Relaxed structures: AuCu2Ag

In AuCu2Ag, every Au atom was replaced by Zn, Ga or Pd. Each began in the structure of AuCu2Ag, and the atoms and the lattice relaxed within its symmetry.

AuCu2Ag (P4/mmm), relaxed in LDA (VASP):
{"group": "P4/mmm", "cell": {"a": 3.941, "c": 3.527}, "sites": [["Ag", "1c", 0.5, 0.5, 0], ["Au", "1a", 0, 0, 0], ["Cu", "2e", 0, 0.5, 0.5]]}

AuCu2Ag (P4/mmm), relaxed in OFR2 (VASP):
{"group": "P4/mmm", "cell": {"a": 3.985, "c": 3.566}, "sites": [["Ag", "1c", 0.5, 0.5, 0], ["Au", "1a", 0, 0, 0], ["Cu", "2e", 0, 0.5, 0.5]]}

AuCu2Ag (P4/mmm), relaxed in HSE12s (our DFT code):
{"group": "P4/mmm", "cell": {"a": 4.072, "c": 3.613}, "sites": [["Ag", "1c", 0.5, 0.5, 0], ["Au", "1a", 0, 0, 0], ["Cu", "2e", 0, 0.5, 0.5]]}

AuCu2Ag (P4/mmm), relaxed in HSE06 (our DFT code):
{"group": "P4/mmm", "cell": {"a": 4.056, "c": 3.606}, "sites": [["Ag", "1c", 0.5, 0.5, 0], ["Au", "1a", 0, 0, 0], ["Cu", "2e", 0, 0.5, 0.5]]}

ZnCu2Ag (P4/mmm), relaxed in PBEsol (our DFT code):
{"group": "P4/mmm", "cell": {"a": 3.788, "c": 3.685}, "sites": [["Ag", "1c", 0.5, 0.5, 0], ["Cu", "2e", 0, 0.5, 0.5], ["Zn", "1a", 0, 0, 0]]}

ZnCu2Ag (P4/mmm), relaxed in OFR2 (VASP):
{"group": "P4/mmm", "cell": {"a": 3.789, "c": 3.69}, "sites": [["Ag", "1c", 0.5, 0.5, 0], ["Cu", "2e", 0, 0.5, 0.5], ["Zn", "1a", 0, 0, 0]]}

ZnCu2Ag (P4/mmm), relaxed in r2SCAN (VASP):
{"group": "P4/mmm", "cell": {"a": 3.809, "c": 3.722}, "sites": [["Ag", "1c", 0.5, 0.5, 0], ["Cu", "2e", 0, 0.5, 0.5], ["Zn", "1a", 0, 0, 0]]}

ZnCu2Ag (P4/mmm), relaxed in HSE12s (our DFT code):
{"group": "P4/mmm", "cell": {"a": 3.85, "c": 3.824}, "sites": [["Ag", "1c", 0.5, 0.5, 0], ["Cu", "2e", 0, 0.5, 0.5], ["Zn", "1a", 0, 0, 0]]}

ZnCu2Ag (P4/mmm), relaxed in HSE06 (our DFT code):
{"group": "P4/mmm", "cell": {"a": 3.843, "c": 3.793}, "sites": [["Ag", "1c", 0.5, 0.5, 0], ["Cu", "2e", 0, 0.5, 0.5], ["Zn", "1a", 0, 0, 0]]}

GaCu2Ag (P4/mmm), relaxed in PBEsol (our DFT code) (doubtful):
{"group": "P4/mmm", "cell": {"a": 4.011, "c": 3.367}, "sites": [["Ag", "1c", 0.5, 0.5, 0], ["Cu", "2e", 0, 0.5, 0.5], ["Ga", "1a", 0, 0, 0]]}

GaCu2Ag (P4/mmm), relaxed in OFR2 (VASP):
{"group": "P4/mmm", "cell": {"a": 4.047, "c": 3.307}, "sites": [["Ag", "1c", 0.5, 0.5, 0], ["Cu", "2e", 0, 0.5, 0.5], ["Ga", "1a", 0, 0, 0]]}

GaCu2Ag (P4/mmm), relaxed in r2SCAN (VASP):
{"group": "P4/mmm", "cell": {"a": 4.12, "c": 3.253}, "sites": [["Ag", "1c", 0.5, 0.5, 0], ["Cu", "2e", 0, 0.5, 0.5], ["Ga", "1a", 0, 0, 0]]}

GaCu2Ag (P4/mmm), relaxed in HSE12s (our DFT code):
{"group": "P4/mmm", "cell": {"a": 4.036, "c": 3.511}, "sites": [["Ag", "1c", 0.5, 0.5, 0], ["Cu", "2e", 0, 0.5, 0.5], ["Ga", "1a", 0, 0, 0]]}

GaCu2Ag (P4/mmm), relaxed in HSE06 (our DFT code):
{"group": "P4/mmm", "cell": {"a": 4.02, "c": 3.509}, "sites": [["Ag", "1c", 0.5, 0.5, 0], ["Cu", "2e", 0, 0.5, 0.5], ["Ga", "1a", 0, 0, 0]]}

PdCu2Ag (P4/mmm), relaxed in LDA (VASP):
{"group": "P4/mmm", "cell": {"a": 3.902, "c": 3.431}, "sites": [["Ag", "1c", 0.5, 0.5, 0], ["Cu", "2e", 0, 0.5, 0.5], ["Pd", "1a", 0, 0, 0]]}

PdCu2Ag (P4/mmm), relaxed in OFR2 (VASP):
{"group": "P4/mmm", "cell": {"a": 3.939, "c": 3.483}, "sites": [["Ag", "1c", 0.5, 0.5, 0], ["Cu", "2e", 0, 0.5, 0.5], ["Pd", "1a", 0, 0, 0]]}

PdCu2Ag (P4/mmm), relaxed in r2SCAN (VASP):
{"group": "P4/mmm", "cell": {"a": 3.975, "c": 3.494}, "sites": [["Ag", "1c", 0.5, 0.5, 0], ["Cu", "2e", 0, 0.5, 0.5], ["Pd", "1a", 0, 0, 0]]}

PdCu2Ag (P4/mmm), relaxed in HSE12s (our DFT code):
{"group": "P4/mmm", "cell": {"a": 4.039, "c": 3.492}, "sites": [["Ag", "1c", 0.5, 0.5, 0], ["Cu", "2e", 0, 0.5, 0.5], ["Pd", "1a", 0, 0, 0]]}

PdCu2Ag (P4/mmm), relaxed in HSE06 (our DFT code):
{"group": "P4/mmm", "cell": {"a": 4.027, "c": 3.486}, "sites": [["Ag", "1c", 0.5, 0.5, 0], ["Cu", "2e", 0, 0.5, 0.5], ["Pd", "1a", 0, 0, 0]]}

GaCu2Ag (P4/mmm), held on the lattice of AuCu2Ag, relaxed in PBEsol (our DFT code):
{"group": "P4/mmm", "cell": {"a": 3.976, "c": 3.569}, "sites": [["Ag", "1c", 0.5, 0.5, 0], ["Cu", "2e", 0, 0.5, 0.5], ["Ga", "1a", 0, 0, 0]]}

GaCu2Ag (P4/mmm), held on the lattice of AuCu2Ag, relaxed in OFR2 (VASP):
{"group": "P4/mmm", "cell": {"a": 3.984, "c": 3.569}, "sites": [["Ag", "1c", 0.5, 0.5, 0], ["Cu", "2e", 0, 0.5, 0.5], ["Ga", "1a", 0, 0, 0]]}

GaCu2Ag (P4/mmm), held on the lattice of AuCu2Ag, relaxed in r2SCAN (VASP):
{"group": "P4/mmm", "cell": {"a": 4.014, "c": 3.595}, "sites": [["Ag", "1c", 0.5, 0.5, 0], ["Cu", "2e", 0, 0.5, 0.5], ["Ga", "1a", 0, 0, 0]]}

GaCu2Ag (P4/mmm), held on the lattice of AuCu2Ag, relaxed in HSE12s (our DFT code):
{"group": "P4/mmm", "cell": {"a": 4.063, "c": 3.63}, "sites": [["Ag", "1c", 0.5, 0.5, 0], ["Cu", "2e", 0, 0.5, 0.5], ["Ga", "1a", 0, 0, 0]]}

GaCu2Ag (P4/mmm), held on the lattice of AuCu2Ag, relaxed in HSE06 (our DFT code):
{"group": "P4/mmm", "cell": {"a": 4.048, "c": 3.621}, "sites": [["Ag", "1c", 0.5, 0.5, 0], ["Cu", "2e", 0, 0.5, 0.5], ["Ga", "1a", 0, 0, 0]]}
